Relaxed structures: CoNiAlSi2

The Ni and Co atoms of CoNiAlSi2 were arranged in different patterns on the sites that they share. All patterns used one cell of 20 atoms with 8 of these sites, and the atoms and the lattice relaxed.

CoNiAlSi2 (P2/c), relaxed in r2SCAN:
{"group": "P2/c", "cell": {"a": 4.56, "b": 7.886, "c": 6.818, "beta": 90.08}, "sites": [["Al", "2e", 0, 0.1282, 0.25], ["Al", "2e", 0, 0.3773, 0.75], ["Co", "4g", 0.1612, 0.3727, 0.4191], ["Ni", "4g", 0.1598, 0.1222, 0.9147], ["Si", "4g", 0.3472, 0.3832, 0.089], ["Si", "4g", 0.3504, 0.1315, 0.5795]]}

CoNiAlSi2 (P2/c), relaxed in PBEsol:
{"group": "P2/c", "cell": {"a": 4.557, "b": 7.89, "c": 6.824, "beta": 90.09}, "sites": [["Al", "2e", 0, 0.1283, 0.25], ["Al", "2e", 0, 0.3773, 0.75], ["Co", "4g", 0.1607, 0.3727, 0.4192], ["Ni", "4g", 0.1586, 0.1221, 0.9147], ["Si", "4g", 0.347, 0.3831, 0.0889], ["Si", "4g", 0.3509, 0.1315, 0.5796]]}

CoNiAlSi2 (Cm), relaxed in r2SCAN:
{"group": "Cm", "cell": {"a": 6.821, "b": 3.935, "c": 4.566, "beta": 90.0}, "sites": [["Al", "2a", 0.0065, 0, 0.0185], ["Co", "2a", 0.1732, 0.5, 0.1563], ["Ni", "2a", 0.3398, 0, 0.835], ["Si", "2a", 0.1731, 0.5, 0.6464], ["Si", "2a", 0.34, 0, 0.3438]]}

CoNiAlSi2 (Cm), relaxed in PBEsol:
{"group": "Cm", "cell": {"a": 6.827, "b": 3.937, "c": 4.563, "beta": 90.0}, "sites": [["Al", "2a", 0.0065, 0, 0.0183], ["Co", "2a", 0.1733, 0.5, 0.1557], ["Ni", "2a", 0.3398, 0, 0.8357], ["Si", "2a", 0.1731, 0.5, 0.6465], ["Si", "2a", 0.3401, 0, 0.3438]]}

CoNiAlSi2 (Pm), relaxed in PBEsol:
{"group": "Pm", "cell": {"a": 4.56, "b": 7.881, "c": 6.827, "beta": 90.01}, "sites": [["Al", "1a", 0.0045, 0, 0.4981], ["Al", "1b", 0.0084, 0.5, 0.4984], ["Al", "2c", 0.0118, 0.2473, 0.0018], ["Co", "1a", 0.1578, 0, 0.8298], ["Co", "1a", 0.8371, 0, 0.1672], ["Co", "2c", 0.1589, 0.2521, 0.3346], ["Ni", "1b", 0.1551, 0.5, 0.8344], ["Ni", "1b", 0.8382, 0.5, 0.1631], ["Ni", "2c", 0.8384, 0.2528, 0.6684], ["Si", "1a", 0.3442, 0, 0.1675], ["Si", "1a", 0.6495, 0, 0.8433], ["Si", "1b", 0.3475, 0.5, 0.1763], ["Si", "1b", 0.6452, 0.5, 0.8336], ["Si", "2c", 0.3471, 0.2423, 0.661], ["Si", "2c", 0.6501, 0.2432, 0.3283]]}

CoNiAlSi2 (P21/m), relaxed in r2SCAN:
{"group": "P2_1/m", "cell": {"a": 4.561, "b": 3.934, "c": 6.832, "beta": 90.26}, "sites": [["Al", "2e", 0.0032, 0.75, 0.7537], ["Co", "2e", 0.1619, 0.75, 0.0867], ["Ni", "2e", 0.1593, 0.25, 0.581], ["Si", "2e", 0.3472, 0.25, 0.9282], ["Si", "2e", 0.3504, 0.75, 0.4082]]}

CoNiAlSi2 (P21/m), relaxed in PBEsol:
{"group": "P2_1/m", "cell": {"a": 4.558, "b": 3.936, "c": 6.838, "beta": 90.22}, "sites": [["Al", "2e", 0.0057, 0.75, 0.7536], ["Co", "2e", 0.1613, 0.75, 0.0866], ["Ni", "2e", 0.1582, 0.25, 0.5807], ["Si", "2e", 0.347, 0.25, 0.9287], ["Si", "2e", 0.3508, 0.75, 0.4076]]}
